Crystal record: ScHf2NbC4 (P2/m)

ScHf2NbC4 was built from ScHf2TaC4 (P2/m) by replacing Ta by Nb.

The geometry is from r2SCAN (VASP, 520 eV cutoff) under symmetry constraints. Values from PBEsol (VASP), the machine-learned potential PET-OMAD-S and BEEF-vdW (VASP) follow a separate relaxation.

Computing times, on virtual CPUs of a shared Intel Xeon server
Method | k-points | One run
r2SCAN (VASP) | 7×12×7 | not given
r2SCAN (GPAW) | 7×12×7 | 4.1 min on 8 CPUs
PBEsol (VASP) | 7×12×7 | not given
BEEF-vdW (VASP) | 7×12×7 | not given
HSE06 (VASP) | 6×10×6 | not given
PET-OMAD-S | n/a | under 1 s on 1 CPU
One run is the wall time to compute the 8-atom cell from scratch, at fixed geometry with those k-points, plus any analysis of its bands, orbitals and charges, which differs between methods. HSE06 (VASP) takes its exact exchange from every second k-point along each axis.

The formation energy's elemental references include diamond-cubic C. BEEF-vdW is a GGA with nonlocal correlation for dispersion forces, fitted with surface chemistry in mind. The density of states is a broadened average over interpolated bands, and can be 20% or more from the value at the Fermi level itself.

Formation energy (eV/atom): r2SCAN gives −0.977, PBEsol gives −0.846, PET-OMAD-S gives −0.831, BEEF-vdW gives −0.827
Volume per atom (Å³): r2SCAN gives 12.10, PBEsol gives 11.83, PET-OMAD-S gives 11.85, BEEF-vdW gives 12.16
Bulk modulus (GPa): PET-OMAD-S gives 229
Density of states at E_F (states/eV per atom): r2SCAN gives 0.14, PBEsol gives 0.16, BEEF-vdW gives 0.16

It has no band gap in r2SCAN. It has none in HSE06 either.

At 0 K, PET-OMAD-S finds no imaginary vibration in a supercell of 16 atoms.

The crystal is monoclinic (P2/m). Its primitive cell in extended XYZ format, in Å:
8
Lattice="5.606 0 0.0027 0 3.2481 0 -1.8555 0 5.3142" pbc="T T T"
C -0.001 0 3.952
C 3.752 0 1.364
C 0.924 1.624 1.372
C 2.826 1.624 3.945
Sc 0 0 0
Hf 2.803 1.624 0.001
Hf 1.875 0 2.658
Nb -0.928 1.624 2.657